Relaxed structures: Ba3AlO4F

In Ba3AlO4F, every Al atom was replaced by Ga or In. Each began in the structure of Ba3AlO4F, and the atoms and the lattice relaxed within its symmetry.

Ba3AlO4F (I4/mcm), relaxed in HSE06 (VASP):
{"group": "I4/mcm", "cell": {"a": 7.217, "c": 11.518}, "sites": [["Al", "4b", 0, 0.5, 0.25], ["Ba", "4a", 0, 0, 0.25], ["Ba", "8h", 0.1696, 0.3304, 0.5], ["F", "4c", 0, 0, 0], ["O", "16l", 0.1359, 0.3641, 0.1524]]}

Ba3GaO4F (I4/mcm), relaxed in PBEsol (Quantum ESPRESSO):
{"group": "I4/mcm", "cell": {"a": 7.18, "c": 11.706}, "sites": [["Ba", "4a", 0, 0, 0.25], ["Ba", "8h", 0.1679, 0.3321, 0.5], ["F", "4c", 0, 0, 0], ["Ga", "4b", 0, 0.5, 0.25], ["O", "16l", 0.1428, 0.3572, 0.1485]]}

Ba3GaO4F (I4/mcm), relaxed in r2SCAN (VASP):
{"group": "I4/mcm", "cell": {"a": 7.227, "c": 11.743}, "sites": [["Ba", "4a", 0, 0, 0.25], ["Ba", "8h", 0.1686, 0.3314, 0.5], ["F", "4c", 0, 0, 0], ["Ga", "4b", 0, 0.5, 0.25], ["O", "16l", 0.1418, 0.3582, 0.1488]]}

Ba3InO4F (I4/mcm), relaxed in PBEsol (Quantum ESPRESSO):
{"group": "I4/mcm", "cell": {"a": 7.202, "c": 12.348}, "sites": [["Ba", "4a", 0, 0, 0.25], ["Ba", "8h", 0.1666, 0.3334, 0.5], ["F", "4c", 0, 0, 0], ["In", "4b", 0, 0.5, 0.25], ["O", "16l", 0.154, 0.346, 0.1422]]}

Ba3InO4F (I4/mcm), relaxed in r2SCAN (VASP):
{"group": "I4/mcm", "cell": {"a": 7.251, "c": 12.419}, "sites": [["Ba", "4a", 0, 0, 0.25], ["Ba", "8h", 0.1676, 0.3324, 0.5], ["F", "4c", 0, 0, 0], ["In", "4b", 0, 0.5, 0.25], ["O", "16l", 0.1536, 0.3464, 0.1423]]}
